Na3ZnCl5 (I4/mcm)

This crystal was derived from Rb3ZnCl5 (I4/mcm; itself made from Cs3ZnCl5 by substitution) by replacing Rb by Na.

Method
Structure relaxed by PBEsol in the program VASP. Also run on that structure: the hybrid HSE06@PBE (GPAW). Relaxed separately: the machine-learned potential PET-OMat-S.

Computing times, on virtual CPUs of a shared server
Method | k-points | One run
PBEsol (VASP) | 3×3×3 | not given
HSE06@PBE (GPAW) | 2×2×2 | 5.7 min on 4 CPUs
PET-OMat-S | n/a | under 1 s on 1 CPU
One run is the wall time to compute the 18-atom cell from scratch, at fixed geometry with those k-points, plus any analysis of its bands, orbitals and charges, which differs between methods.

A machine-learned potential finds that this structure, once disturbed, distorts and gains at least 37 meV per atom.

Structure
The crystal is tetragonal, I4/mcm (No. 140), with a = 7.631 Å, c = 13.898 Å. Its sites are Cl 16l (0.340, 0.160, 0.1471), 4c (0, 0, 0); Zn 4b (0, 1/2, 1/4); Na 8h (0.167, 0.333, 0), 4a (0, 0, 1/4).

Stability
At 0 K, PET-OMat-S finds it unstable against strain.

Properties
Band gap (eV): PBEsol gives 3.58, HSE06@PBE gives 5.01
Formation energy (eV/atom): PBEsol gives −1.540, PET-OMat-S gives −1.662
Volume per atom (Å³): PBEsol gives 22.48, PET-OMat-S gives 24.27
Harmonic-mean electron mass (m_e): PBEsol gives 0.383
Harmonic-mean hole mass (m_e): PBEsol gives 2.25

In PBEsol the gap is indirect; the valence edge is mainly Cl p; the conduction edge is mainly Cl s and Na s.